Relaxed structures: ZnS

The amount of P in ZnS was varied, by putting it in place of one S atom (site 3 of 3) in cells of 36 and 12 atoms. In each cell the atoms and the lattice relaxed.

P substituting for S (site 3 of 3) in ZnS (P63mc), 5.56% P, relaxed in r2SCAN (VASP):
{"group": "P31m", "cell": {"a": 6.583, "c": 18.77}, "sites": [["P", "1a", 0, 0, 0.6232], ["S", "1a", 0, 0, 0.125], ["S", "2b", "1/3", "2/3", 0.125], ["S", "2b", "1/3", "2/3", 0.6251], ["S", "3c", 0, 0.3327, 0.2909], ["S", "3c", 0, 0.3331, 0.9585], ["S", "3c", 0, 0.6649, 0.7923], ["S", "3c", 0, 0.6656, 0.4567], ["Zn", "1a", 0, 0, 0.0007], ["Zn", "1a", 0, 0, 0.501], ["Zn", "2b", "1/3", "2/3", 0.0006], ["Zn", "2b", "1/3", "2/3", 0.4996], ["Zn", "3c", 0, 0.3319, 0.8341], ["Zn", "3c", 0, 0.3333, 0.167], ["Zn", "3c", 0, 0.6658, 0.3327], ["Zn", "3c", 0, 0.6725, 0.6675]]}

P substituting for S (site 3 of 3) in ZnS (P63mc), 5.56% P, relaxed in PBEsol (VASP):
{"group": "P31m", "cell": {"a": 6.552, "c": 18.659}, "sites": [["P", "1a", 0, 0, 0.6238], ["S", "1a", 0, 0, 0.1249], ["S", "2b", "1/3", "2/3", 0.1248], ["S", "2b", "1/3", "2/3", 0.6253], ["S", "3c", 0, 0.3327, 0.2908], ["S", "3c", 0, 0.333, 0.9585], ["S", "3c", 0, 0.6647, 0.7924], ["S", "3c", 0, 0.6658, 0.4568], ["Zn", "1a", 0, 0, 0.0006], ["Zn", "1a", 0, 0, 0.5012], ["Zn", "2b", "1/3", "2/3", 0.0003], ["Zn", "2b", "1/3", "2/3", 0.4998], ["Zn", "3c", 0, 0.3316, 0.834], ["Zn", "3c", 0, 0.3334, 0.1667], ["Zn", "3c", 0, 0.6658, 0.3329], ["Zn", "3c", 0, 0.6718, 0.6676]]}

P substituting for S (site 3 of 3) in ZnS (P63mc), 16.7% P, relaxed in r2SCAN (VASP):
12
Lattice="3.7802 0 0 -1.8901 3.2737 0 0 0 18.9823" pbc="T T T"
Zn 0 0 0.034
S 0 0 2.362
Zn 0 2.182 3.165
S 0 2.182 5.488
Zn 1.89 1.091 6.294
S 1.89 1.091 8.611
Zn 0 0 9.465
P 0 0 11.799
Zn 1.89 1.091 12.754
S 1.89 1.091 15.081
Zn 0 2.182 15.884
S 0 2.182 18.211

P substituting for S (site 3 of 3) in ZnS (P63mc), 16.7% P, relaxed in PBEsol (VASP):
12
Lattice="3.7598 0 0 -1.8799 3.2561 0 0 0 18.882" pbc="T T T"
Zn 0 0 0.035
S 0 0 2.352
Zn 0 2.171 3.149
S 0 2.171 5.46
Zn 1.88 1.085 6.26
S 1.88 1.085 8.565
Zn 0 0 9.411
P 0 0 11.734
Zn 1.88 1.085 12.685
S 1.88 1.085 15.002
Zn 0 2.171 15.802
S 0 2.171 18.117
